Computed properties of Mg2Mn2S3Se (R3m)

Mg2Mn2S3Se was modelled from Mg2Cd2S3Se (R3m; itself made from CdS by substitution) by replacing Cd by Mn.

How was it computed?
The geometry is from HSE06 (VASP, 500 eV cutoff) under symmetry constraints. Values from r2SCAN (VASP) follow a separate relaxation.

Computing times, on virtual CPUs of a shared Intel Xeon server
Method | k-points | One run
HSE06 (VASP) | 4×4×4 | not given
r2SCAN (VASP) | 7×7×7 | not given
rSCAN (VASP) | 7×7×7 | not given
TASK (VASP) | 7×7×7 | not given
PBEsol+DMFT (w2dynamics) | 10×10×10 | 17 min on 8 CPUs
One run is the wall time to compute the 8-atom cell from scratch, at fixed geometry with those k-points, plus any analysis of its bands, orbitals and charges, which differs between methods. Semilocal runs correct the energies, forces and stresses of HSE06 (VASP) for a coarse k-mesh, and a single run's time leaves them out. DMFT's k-points and times are for primitive cells, which can have fewer atoms, and one run covers its bands and all the iterations of its loop.

The formation energy's elemental references include antiferromagnetic fcc Mn and the S8 molecule. The HSE06 k-mesh is coarse, which can put its gap about 0.05 eV off. Bulk Mg2Mn2S3Se was computed with parallel spins. At its relaxed geometry under PBEsol, one antiparallel start ends about 165 meV per magnetic atom lower, so the moment, gap and stability given are not the ground state's.

What does the calculation predict?
Band gap (eV): HSE06 gives 2.24, r2SCAN gives 1.27
Formation energy (eV/atom): HSE06 gives −1.315, r2SCAN gives −1.316
Spin moment per atom (μB): HSE06 gives 1.25, r2SCAN gives 1.25
Volume per atom (Å³): HSE06 gives 23.52, r2SCAN gives 23.24

In HSE06 the valence edge is mainly Se p and Mn d. PBEsol in the program VASP disagrees on the band gap, giving 0.15 eV. Local-orbital PBEsol in the program SIESTA disagrees on the band gap, giving 0.44 eV. Dynamical mean-field theory (PBEsol+DMFT in w2dynamics; U = 6 eV and J = 0.76 eV on Mn d; a static U of 3 eV on S p and 3 eV on Se p) describes the paramagnet at 600 K. Such results depend on U and J, and a gap is typically 0.6 eV off. The paramagnet is an insulator, whose gap is set by a wide band with few states. It has a gap of about 2.6 eV and unscreened d moments of up to 4.8 μB.

What is known of its stability?
At 0 K, the machine-learned potential PET-OMat-S finds no imaginary vibration in a supercell of 32 atoms.

Where are the atoms?
data_Mg2Mn2S3Se
_symmetry_space_group_name_H-M 'R3m'
_symmetry_Int_Tables_number 160
_cell_length_a 4.054
_cell_length_b 4.054
_cell_length_c 39.661
_cell_angle_alpha 90
_cell_angle_beta 90
_cell_angle_gamma 120
loop_
_atom_site_label
_atom_site_fract_x
_atom_site_fract_y
_atom_site_fract_z
Mg1 0 0 0.7509
Mg2 0 0 0.2469
S1 0 0 0.0646
S2 0 0 0.8126
S3 0 0 0.5607
Se1 0 0 0.3118
Mn1 0 0 0.0032
Mn2 0 0 0.4991